Crystal record: LuCuAsI (P3m1)

This crystal was modelled from LuCuPI (P3m1; itself made from ScCuS2 by substitution) by replacing P by As.

We optimised the atoms and lattice with plane-wave PBEsol in VASP, keeping the symmetry. We then ran the hybrid HSE06 (VASP) and revPBE (GPAW) on the result. For comparison we relaxed it with the machine-learned potential PET-OMat-S+D3(BJ).

Computing times, on virtual CPUs of a shared server
Method | k-points | One run
PBEsol (VASP) | 8×8×4 | not given
revPBE (GPAW) | 8×8×4 | 75 s on 2 CPUs
HSE06 (VASP) | 4×4×2 | not given
PET-OMat-S+D3(BJ) | n/a | under 1 s on 1 CPU
One run is the wall time to compute the 4-atom cell from scratch, at fixed geometry with those k-points, plus any analysis of its bands, orbitals and charges, which differs between methods.

A machine-learned potential finds that this structure, once disturbed, distorts and gains at least 354 meV per atom. Spin-orbit coupling is left out of the properties listed below, though the crystal holds I. The formation energy's elemental references include the I2 molecule.

Band gap (eV): PBEsol gives 1.07, HSE06 gives 2.02, revPBE gives 1.24
Formation energy (eV/atom): PBEsol gives −0.551, PET-OMat-S+D3(BJ) gives −0.552
Volume per atom (Å³): PBEsol gives 26.05, PET-OMat-S+D3(BJ) gives 26.20
Harmonic-mean hole mass (m_e): PBEsol gives 0.73

In PBEsol the gap is indirect; the valence edge is mainly As p and Cu d.

At 0 K, PET-OMat-S+D3(BJ) finds it unstable against strain.

The crystal is trigonal, P3m1 (No. 156), with a = 4.206 Å, c = 6.801 Å. Its sites are As 1a (0, 0, 0.780); Cu 1a (0, 0, 0.444); I 1b (1/3, 2/3, 0.275); Lu 1c (2/3, 1/3, 0.944). Lu has 3 As at 2.67 and 3 I at 3.31 Å; Cu has 1 As at 2.29 and 3 I at 2.68 Å.